Relaxed structures: In2SSe2

Biaxial strain was applied to In2SSe2 in the (0001) plane. Positive strain is tensile. Indices refer to the conventional cell of the ordered crystal (P-3m1). The atoms and the rest of the lattice relaxed, so that the only stress is the imposed one.

In2SSe2 (P-3m1), unstable to distortion according to a learned potential, relaxed in PBE+D3(BJ) (VASP):
{"group": "P-3m1", "cell": {"a": 3.914, "c": 9.28}, "sites": [["In", "2d", "1/3", "2/3", 0.189], ["S", "1a", 0, 0, 0], ["Se", "2d", "1/3", "2/3", 0.6635]]}

In2SSe2 (P-3m1), unstable to distortion according to a learned potential, relaxed in LDA (CP2K):
{"group": "P-3m1", "cell": {"a": 3.872, "c": 9.155}, "sites": [["In", "2d", "1/3", "2/3", 0.1886], ["S", "1a", 0, 0, 0], ["Se", "2d", "1/3", "2/3", 0.6628]]}

In2SSe2 (P-3m1), -2% biaxial strain in the (0001) plane, relaxed in r2SCAN+D3(BJ) (VASP):
{"group": "P-3m1", "cell": {"a": 3.827, "c": 9.543}, "sites": [["In", "2d", "1/3", "2/3", 0.1856], ["S", "1a", 0, 0, 0], ["Se", "2d", "1/3", "2/3", 0.6689]]}

In2SSe2 (P-3m1), -2% biaxial strain in the (0001) plane, relaxed in PBE+D3(BJ) (VASP):
{"group": "P-3m1", "cell": {"a": 3.836, "c": 9.393}, "sites": [["In", "2d", "1/3", "2/3", 0.1879], ["S", "1a", 0, 0, 0], ["Se", "2d", "1/3", "2/3", 0.6611]]}

In2SSe2 (P-3m1), -2% biaxial strain in the (0001) plane, relaxed in LDA (CP2K):
{"group": "P-3m1", "cell": {"a": 3.794, "c": 9.355}, "sites": [["In", "2d", "1/3", "2/3", 0.1861], ["S", "1a", 0, 0, 0], ["Se", "2d", "1/3", "2/3", 0.6637]]}

In2SSe2 (P-3m1), -1% biaxial strain in the (0001) plane, relaxed in r2SCAN+D3(BJ) (VASP):
{"group": "P-3m1", "cell": {"a": 3.866, "c": 9.47}, "sites": [["In", "2d", "1/3", "2/3", 0.8136], ["S", "1a", 0, 0, 0], ["Se", "2d", "1/3", "2/3", 0.3307]]}

In2SSe2 (P-3m1), -1% biaxial strain in the (0001) plane, relaxed in PBE+D3(BJ) (VASP):
{"group": "P-3m1", "cell": {"a": 3.875, "c": 9.339}, "sites": [["In", "2d", "1/3", "2/3", 0.8116], ["S", "1a", 0, 0, 0], ["Se", "2d", "1/3", "2/3", 0.3376]]}

In2SSe2 (P-3m1), -1% biaxial strain in the (0001) plane, relaxed in LDA (CP2K):
{"group": "P-3m1", "cell": {"a": 3.833, "c": 9.288}, "sites": [["In", "2d", "1/3", "2/3", 0.1867], ["S", "1a", 0, 0, 0], ["Se", "2d", "1/3", "2/3", 0.6641]]}

In2SSe2 (P-3m1), +1% biaxial strain in the (0001) plane, relaxed in r2SCAN+D3(BJ) (VASP):
{"group": "P-3m1", "cell": {"a": 3.944, "c": 9.335}, "sites": [["In", "2d", "1/3", "2/3", 0.1877], ["S", "1a", 0, 0, 0], ["Se", "2d", "1/3", "2/3", 0.6703]]}

In2SSe2 (P-3m1), +1% biaxial strain in the (0001) plane, relaxed in PBE+D3(BJ) (VASP):
{"group": "P-3m1", "cell": {"a": 3.954, "c": 9.192}, "sites": [["In", "2d", "1/3", "2/3", 0.1899], ["S", "1a", 0, 0, 0], ["Se", "2d", "1/3", "2/3", 0.6632]]}

In2SSe2 (P-3m1), +1% biaxial strain in the (0001) plane, relaxed in LDA (CP2K):
{"group": "P-3m1", "cell": {"a": 3.91, "c": 9.081}, "sites": [["In", "2d", "1/3", "2/3", 0.1894], ["S", "1a", 0, 0, 0], ["Se", "2d", "1/3", "2/3", 0.663]]}

In2SSe2 (P-3m1), +2% biaxial strain in the (0001) plane, relaxed in r2SCAN+D3(BJ) (VASP):
{"group": "P-3m1", "cell": {"a": 3.983, "c": 9.262}, "sites": [["In", "2d", "1/3", "2/3", 0.1885], ["S", "1a", 0, 0, 0], ["Se", "2d", "1/3", "2/3", 0.6706]]}

In2SSe2 (P-3m1), +2% biaxial strain in the (0001) plane, relaxed in PBE+D3(BJ) (VASP):
{"group": "P-3m1", "cell": {"a": 3.993, "c": 9.074}, "sites": [["In", "2d", "1/3", "2/3", 0.1913], ["S", "1a", 0, 0, 0], ["Se", "2d", "1/3", "2/3", 0.6619]]}

In2SSe2 (P-3m1), +2% biaxial strain in the (0001) plane, relaxed in LDA (CP2K):
{"group": "P-3m1", "cell": {"a": 3.949, "c": 9.004}, "sites": [["In", "2d", "1/3", "2/3", 0.8098], ["S", "1a", 0, 0, 0], ["Se", "2d", "1/3", "2/3", 0.3368]]}

In2SSe2 (P-3m1), +2% biaxial strain in the (0001) plane, other dimensions held, relaxed in r2SCAN+D3(BJ) (VASP):
{"group": "P-3m1", "cell": {"a": 3.983, "c": 9.405}, "sites": [["In", "2d", "1/3", "2/3", 0.1863], ["S", "1a", 0, 0, 0], ["Se", "2d", "1/3", "2/3", 0.6746]]}

In2SSe2 (P-3m1), +2% biaxial strain in the (0001) plane, other dimensions held, relaxed in PBE+D3(BJ) (VASP):
{"group": "P-3m1", "cell": {"a": 3.993, "c": 9.28}, "sites": [["In", "2d", "1/3", "2/3", 0.1883], ["S", "1a", 0, 0, 0], ["Se", "2d", "1/3", "2/3", 0.668]]}

In2SSe2 (P-3m1), +2% biaxial strain in the (0001) plane, other dimensions held, relaxed in LDA (CP2K):
{"group": "P-3m1", "cell": {"a": 3.949, "c": 9.16}, "sites": [["In", "2d", "1/3", "2/3", 0.8122], ["S", "1a", 0, 0, 0], ["Se", "2d", "1/3", "2/3", 0.3323]]}
